Computed properties of KAlNb2O6 (P4/mmm)

KAlNb2O6 was modelled from KScHf2O6 (P4/mmm; itself made from SrRuO3 by substitution) by replacing Hf by Ti, then replacing Ti by Nb, then replacing Sc by Al.

How was it computed?
The geometry is from PBE (420 eV cutoff) under symmetry constraints. Values from the machine-learned potential MACE-MPA-0 and r2SCAN follow a separate relaxation.

Computing times, on virtual CPUs of a shared Intel Xeon (Granite Rapids) server
Method | k-points | One run
PBE | 8×8×4 | 61 s on 1 CPU
r2SCAN | 8×8×4 | 39 s on 1 CPU
MACE-MPA-0 | n/a | 1 s on 1 CPU
One run is the wall time to compute the 10-atom cell from scratch, at fixed geometry with those k-points, plus any analysis of its bands, orbitals and charges, which differs between methods.

A machine-learned potential finds that this structure, once disturbed, distorts and gains at least 211 meV per atom. The density of states is a broadened average over interpolated bands, and can be 20% or more from the value at the Fermi level itself.

Where are the atoms?
The crystal is tetragonal (P4/mmm). Its primitive cell in POSCAR format:
KAlNb2O6
1.0
4.02 0 0
0 4.02 0
0 0 8.0555
O K Al Nb
6 1 1 2
Direct
0 0 0
0 0.5 0.7481
0.5 0 0.7481
0 0 0.5
0 0.5 0.2519
0.5 0 0.2519
0.5 0.5 0
0.5 0.5 0.5
0 0 0.7503
0 0 0.2497

What does the calculation predict?
Formation energy (eV/atom): PBE gives −2.166, MACE-MPA-0 gives −2.250, r2SCAN gives −2.346
Volume per atom (Å³): PBE gives 13.02, MACE-MPA-0 gives 13.34, r2SCAN gives 12.80
Density of states at E_F (states/eV per atom): PBE gives 0.20, r2SCAN gives 0.18
Highest phonon at Γ (cm⁻¹): PBE gives 708, MACE-MPA-0 gives 619

It has no band gap in PBE, and the states at the Fermi level are mainly Nb d and Al s.

What is known of its stability?
At 0 K, PBE finds it unstable, with imaginary vibration at the zone centre (down to 180i cm⁻¹).